Trigonal La2H2ClI3 from first principles

This crystal was modelled from Y2H2ClI3 (P3m1) by replacing Y by La.

Method
HSE06+D3: hybrid DFT (VASP), gave the structure
r2SCAN+D3(BJ): meta-GGA DFT (our DFT code), relaxed for itself
PET-OMat-S+D3(BJ): machine-learned potential, relaxed for itself

Computing times, on virtual CPUs of a shared AMD EPYC server
Method | k-points | One run
HSE06+D3 (VASP) | 4×4×1 | not given
r2SCAN+D3(BJ) (our DFT code) | 7×7×2 | 50 s on 1 CPU
DD-PBE0 (VASP) | 4×4×1 | not given
HSE06+BSE (VASP) | 7×7×2 | not given
PET-OMat-S+D3(BJ) | n/a | under 1 s on 1 CPU
One run is the wall time to compute the 8-atom cell from scratch, at fixed geometry with those k-points, plus any analysis of its bands, orbitals and charges, which differs between methods. One run of DD-PBE0 (VASP) leaves out the run for its permittivity. Semilocal runs correct the energies, forces and stresses of HSE06+D3 (VASP) for a coarse k-mesh, and a single run's time leaves them out. The time of a method with +BSE in its name includes its semilocal bands and screening, but not the run whose gap it borrows.

Spin-orbit coupling is left out of the properties listed below, though the crystal holds I. The formation energy's elemental references include the I2 molecule. HSE06+D3 (VASP): In tests on layered crystals, this functional mostly had a layer's own lattice within 1%, but put the layers 2 to 3% too far apart. The HSE06+D3 k-mesh is coarse, which can put its gap about 0.05 eV off.

Properties
Band gap (eV): HSE06+D3 gives 4.22, r2SCAN+D3(BJ) gives 3.48
Formation energy (eV/atom): r2SCAN+D3(BJ) gives −1.820, PET-OMat-S+D3(BJ) gives −1.707
Volume per atom (Å³): HSE06+D3 gives 28.62, r2SCAN+D3(BJ) gives 28.16, PET-OMat-S+D3(BJ) gives 27.16
Bulk modulus (GPa): PET-OMat-S+D3(BJ) gives 26

In HSE06+D3 the gap is indirect; the conduction edge is mainly La d and La f. LDA in the program GPAW has no result, as it didn't converge within the allowed steps. SCAN in the program GPAW has no result, as it didn't converge within the allowed steps.

Stability
At 0 K, HSE06+D3 finds no imaginary vibration at the zone centre.

Structure
The crystal is trigonal (P3m1). Its primitive cell in JSON:
{"lattice_angstrom": [[4.1666, 0.0, 0.0], [-2.0833, 3.6084, 0.0], [0.0, 0.0, 15.2273]], "species": ["H", "H", "Cl", "La", "La", "I", "I", "I"], "fractional": [[0.3333, 0.6667, 0.4827], [0.6667, 0.3333, 0.005], [0.6667, 0.3333, 0.3689], [0.0, 0.0, 0.005], [0.0, 0.0, 0.4791], [0.3333, 0.6667, 0.1483], [0.3333, 0.6667, 0.8618], [0.6667, 0.3333, 0.6237]]}